Relaxed structures: HfTi4S10

One point defect at a time was put into HfTi4S10: S vacancy (site 2 of 5); Ti interstitial. The perfect cell has 60 atoms. Its lattice was held, and the atoms relaxed.

HfTi4S10 (P-3m1), relaxed in r2SCAN+rVV10:
{"group": "P-3m1", "cell": {"a": 3.461, "c": 28.803}, "sites": [["Hf", "1b", 0, 0, 0.5], ["S", "2d", "1/3", "2/3", 0.147], ["S", "2d", "1/3", "2/3", 0.3449], ["S", "2d", "1/3", "2/3", 0.5525], ["S", "2d", "1/3", "2/3", 0.7513], ["S", "2d", "1/3", "2/3", 0.9492], ["Ti", "2c", 0, 0, 0.0989], ["Ti", "2c", 0, 0, 0.2968]]}

A neutral S vacancy (site 2 of 5) in HfTi4S10 (P-3m1), 60-atom cell, relaxed in r2SCAN+D3(BJ):
{"group": "P3m1", "cell": {"a": 6.909, "c": 28.644}, "sites": [["Hf", "1b", "1/3", "2/3", 0.5], ["Hf", "3d", 0.3333, 0.1667, 0.5], ["S", "1a", 0, 0, 0.248], ["S", "1a", 0, 0, 0.4472], ["S", "1a", 0, 0, 0.6552], ["S", "1a", 0, 0, 0.8528], ["S", "1c", "2/3", "1/3", 0.1541], ["S", "1c", "2/3", "1/3", 0.3447], ["S", "1c", "2/3", "1/3", 0.5527], ["S", "1c", "2/3", "1/3", 0.7519], ["S", "1c", "2/3", "1/3", 0.9494], ["S", "3d", 0.0009, 0.5004, 0.2481], ["S", "3d", 0.0009, 0.5005, 0.8531], ["S", "3d", 0.1618, 0.3237, 0.1429], ["S", "3d", 0.166, 0.3321, 0.9499], ["S", "3d", 0.1666, 0.3331, 0.3448], ["S", "3d", 0.1667, 0.3333, 0.5527], ["S", "3d", 0.1667, 0.3334, 0.7519], ["S", "3d", 0.5, 0, 0.4472], ["S", "3d", 0.5, 0, 0.6552], ["S", "3d", 0.503, 0.0059, 0.0499], ["Ti", "1b", "1/3", "2/3", 0.0958], ["Ti", "1b", "1/3", "2/3", 0.297], ["Ti", "1b", "1/3", "2/3", 0.7035], ["Ti", "1b", "1/3", "2/3", 0.9017], ["Ti", "3d", 0.3332, 0.1666, 0.2965], ["Ti", "3d", 0.3333, 0.1667, 0.7035], ["Ti", "3d", 0.3336, 0.1668, 0.9009], ["Ti", "3d", 0.3674, 0.1837, 0.102]]}

A neutral S vacancy (site 2 of 5) in HfTi4S10 (P-3m1), 60-atom cell, relaxed in rVV10:
{"group": "P3m1", "cell": {"a": 6.988, "c": 28.669}, "sites": [["Hf", "1b", "1/3", "2/3", 0.5], ["Hf", "3d", 0.3333, 0.1667, 0.5], ["S", "1a", 0, 0, 0.2476], ["S", "1a", 0, 0, 0.4466], ["S", "1a", 0, 0, 0.6546], ["S", "1a", 0, 0, 0.8523], ["S", "1c", "2/3", "1/3", 0.1541], ["S", "1c", "2/3", "1/3", 0.3453], ["S", "1c", "2/3", "1/3", 0.5534], ["S", "1c", "2/3", "1/3", 0.7523], ["S", "1c", "2/3", "1/3", 0.9499], ["S", "3d", 0.001, 0.5005, 0.2477], ["S", "3d", 0.0011, 0.5006, 0.8526], ["S", "3d", 0.162, 0.324, 0.1434], ["S", "3d", 0.1659, 0.3318, 0.9505], ["S", "3d", 0.1665, 0.333, 0.3455], ["S", "3d", 0.1667, 0.3333, 0.5534], ["S", "3d", 0.1667, 0.3334, 0.7523], ["S", "3d", 0.5, 0, 0.4466], ["S", "3d", 0.5, 0, 0.6546], ["S", "3d", 0.5032, 0.0064, 0.0493], ["Ti", "1b", "1/3", "2/3", 0.0953], ["Ti", "1b", "1/3", "2/3", 0.2975], ["Ti", "1b", "1/3", "2/3", 0.7034], ["Ti", "1b", "1/3", "2/3", 0.9021], ["Ti", "3d", 0.3334, 0.1667, 0.7034], ["Ti", "3d", 0.3334, 0.1667, 0.2966], ["Ti", "3d", 0.3339, 0.167, 0.9008], ["Ti", "3d", 0.3654, 0.1827, 0.1019]]}

A neutral S vacancy (site 2 of 5) in HfTi4S10 (P-3m1), 60-atom cell, relaxed in r2SCAN+rVV10:
{"group": "P3m1", "cell": {"a": 6.922, "c": 28.803}, "sites": [["Hf", "1b", "1/3", "2/3", 0.5001], ["Hf", "3d", 0.3333, 0.1667, 0.5001], ["S", "1a", 0, 0, 0.2487], ["S", "1a", 0, 0, 0.4476], ["S", "1a", 0, 0, 0.6551], ["S", "1a", 0, 0, 0.8528], ["S", "1c", "2/3", "1/3", 0.1551], ["S", "1c", "2/3", "1/3", 0.3449], ["S", "1c", "2/3", "1/3", 0.5525], ["S", "1c", "2/3", "1/3", 0.7513], ["S", "1c", "2/3", "1/3", 0.949], ["S", "3d", 0.0009, 0.5004, 0.853], ["S", "3d", 0.0009, 0.5004, 0.2488], ["S", "3d", 0.1615, 0.3231, 0.1423], ["S", "3d", 0.1661, 0.3322, 0.9494], ["S", "3d", 0.1665, 0.333, 0.3451], ["S", "3d", 0.1667, 0.3333, 0.5525], ["S", "3d", 0.1667, 0.3333, 0.7513], ["S", "3d", 0.5, 0, 0.4476], ["S", "3d", 0.5, 0, 0.6551], ["S", "3d", 0.5031, 0.0061, 0.0502], ["Ti", "1b", "1/3", "2/3", 0.0954], ["Ti", "1b", "1/3", "2/3", 0.2975], ["Ti", "1b", "1/3", "2/3", 0.7032], ["Ti", "1b", "1/3", "2/3", 0.9015], ["Ti", "3d", 0.3332, 0.1666, 0.297], ["Ti", "3d", 0.3333, 0.1667, 0.7032], ["Ti", "3d", 0.3337, 0.1668, 0.9007], ["Ti", "3d", 0.3703, 0.1852, 0.1023]]}

A neutral Ti interstitial in HfTi4S10 (P-3m1), 60-atom cell, relaxed in r2SCAN+D3(BJ):
{"group": "P3m1", "cell": {"a": 6.909, "c": 28.644}, "sites": [["Hf", "1a", 0, 0, 0.4985], ["Hf", "3d", 0.005, 0.5025, 0.4991], ["S", "1b", "1/3", "2/3", 0.1473], ["S", "1b", "1/3", "2/3", 0.345], ["S", "1b", "1/3", "2/3", 0.5532], ["S", "1b", "1/3", "2/3", 0.7491], ["S", "1b", "1/3", "2/3", 0.9494], ["S", "1c", "2/3", "1/3", 0.0506], ["S", "1c", "2/3", "1/3", 0.2483], ["S", "1c", "2/3", "1/3", 0.4484], ["S", "1c", "2/3", "1/3", 0.6543], ["S", "1c", "2/3", "1/3", 0.8528], ["S", "3d", 0.1666, 0.3331, 0.2484], ["S", "3d", 0.1667, 0.3333, 0.0506], ["S", "3d", 0.1668, 0.3336, 0.8526], ["S", "3d", 0.1669, 0.3337, 0.4465], ["S", "3d", 0.1677, 0.3354, 0.6531], ["S", "3d", 0.3331, 0.1666, 0.9493], ["S", "3d", 0.3333, 0.1667, 0.1473], ["S", "3d", 0.3335, 0.1668, 0.3452], ["S", "3d", 0.3343, 0.1672, 0.5541], ["S", "3d", 0.3345, 0.1672, 0.7526], ["Ti", "1a", 0, 0, 0.0989], ["Ti", "1a", 0, 0, 0.2966], ["Ti", "1a", 0, 0, 0.6071], ["Ti", "1a", 0, 0, 0.7026], ["Ti", "1a", 0, 0, 0.9011], ["Ti", "3d", 0, 0.5, 0.0989], ["Ti", "3d", 0.0001, 0.5, 0.9011], ["Ti", "3d", 0.5, 0, 0.2965], ["Ti", "3d", 0.5059, 0.0119, 0.705]]}

A neutral Ti interstitial in HfTi4S10 (P-3m1), 60-atom cell, relaxed in rVV10:
{"group": "P3m1", "cell": {"a": 6.988, "c": 28.669}, "sites": [["Hf", "1a", 0, 0, 0.4974], ["Hf", "3d", 0.0053, 0.5027, 0.4982], ["S", "1b", "1/3", "2/3", 0.1477], ["S", "1b", "1/3", "2/3", 0.3451], ["S", "1b", "1/3", "2/3", 0.553], ["S", "1b", "1/3", "2/3", 0.7503], ["S", "1b", "1/3", "2/3", 0.9505], ["S", "1c", "2/3", "1/3", 0.05], ["S", "1c", "2/3", "1/3", 0.2474], ["S", "1c", "2/3", "1/3", 0.4469], ["S", "1c", "2/3", "1/3", 0.6545], ["S", "1c", "2/3", "1/3", 0.8529], ["S", "3d", 0.1666, 0.3332, 0.2475], ["S", "3d", 0.1667, 0.3333, 0.05], ["S", "3d", 0.1668, 0.3336, 0.8526], ["S", "3d", 0.1669, 0.3338, 0.4448], ["S", "3d", 0.1677, 0.3354, 0.6533], ["S", "3d", 0.3331, 0.1666, 0.9504], ["S", "3d", 0.3333, 0.1667, 0.1477], ["S", "3d", 0.3335, 0.1668, 0.3453], ["S", "3d", 0.3345, 0.1672, 0.754], ["S", "3d", 0.3347, 0.1673, 0.5538], ["Ti", "1a", 0, 0, 0.0989], ["Ti", "1a", 0, 0, 0.2961], ["Ti", "1a", 0, 0, 0.6071], ["Ti", "1a", 0, 0, 0.7036], ["Ti", "1a", 0, 0, 0.9019], ["Ti", "3d", 0, 0.5, 0.0989], ["Ti", "3d", 0.0003, 0.5001, 0.9016], ["Ti", "3d", 0.5, 0.0001, 0.2961], ["Ti", "3d", 0.5062, 0.0125, 0.7059]]}

A neutral Ti interstitial in HfTi4S10 (P-3m1), 60-atom cell, relaxed in r2SCAN+rVV10:
{"group": "P3m1", "cell": {"a": 6.922, "c": 28.803}, "sites": [["Hf", "1a", 0, 0, 0.4989], ["Hf", "3d", 0.005, 0.5025, 0.4994], ["S", "1b", "1/3", "2/3", 0.1471], ["S", "1b", "1/3", "2/3", 0.3453], ["S", "1b", "1/3", "2/3", 0.5531], ["S", "1b", "1/3", "2/3", 0.7481], ["S", "1b", "1/3", "2/3", 0.9489], ["S", "1c", "2/3", "1/3", 0.0509], ["S", "1c", "2/3", "1/3", 0.249], ["S", "1c", "2/3", "1/3", 0.449], ["S", "1c", "2/3", "1/3", 0.654], ["S", "1c", "2/3", "1/3", 0.8528], ["S", "3d", 0.1666, 0.3332, 0.249], ["S", "3d", 0.1667, 0.3333, 0.0509], ["S", "3d", 0.1668, 0.3335, 0.8526], ["S", "3d", 0.1668, 0.3337, 0.447], ["S", "3d", 0.1676, 0.3351, 0.6528], ["S", "3d", 0.3332, 0.1666, 0.9489], ["S", "3d", 0.3333, 0.1667, 0.1471], ["S", "3d", 0.3335, 0.1668, 0.3454], ["S", "3d", 0.3344, 0.1672, 0.554], ["S", "3d", 0.3346, 0.1673, 0.7519], ["Ti", "1a", 0, 0, 0.099], ["Ti", "1a", 0, 0, 0.297], ["Ti", "1a", 0, 0, 0.607], ["Ti", "1a", 0, 0, 0.702], ["Ti", "1a", 0, 0, 0.901], ["Ti", "3d", 0, 0.5, 0.2969], ["Ti", "3d", 0, 0.5, 0.099], ["Ti", "3d", 0.0001, 0.5, 0.9009], ["Ti", "3d", 0.506, 0.0121, 0.7045]]}
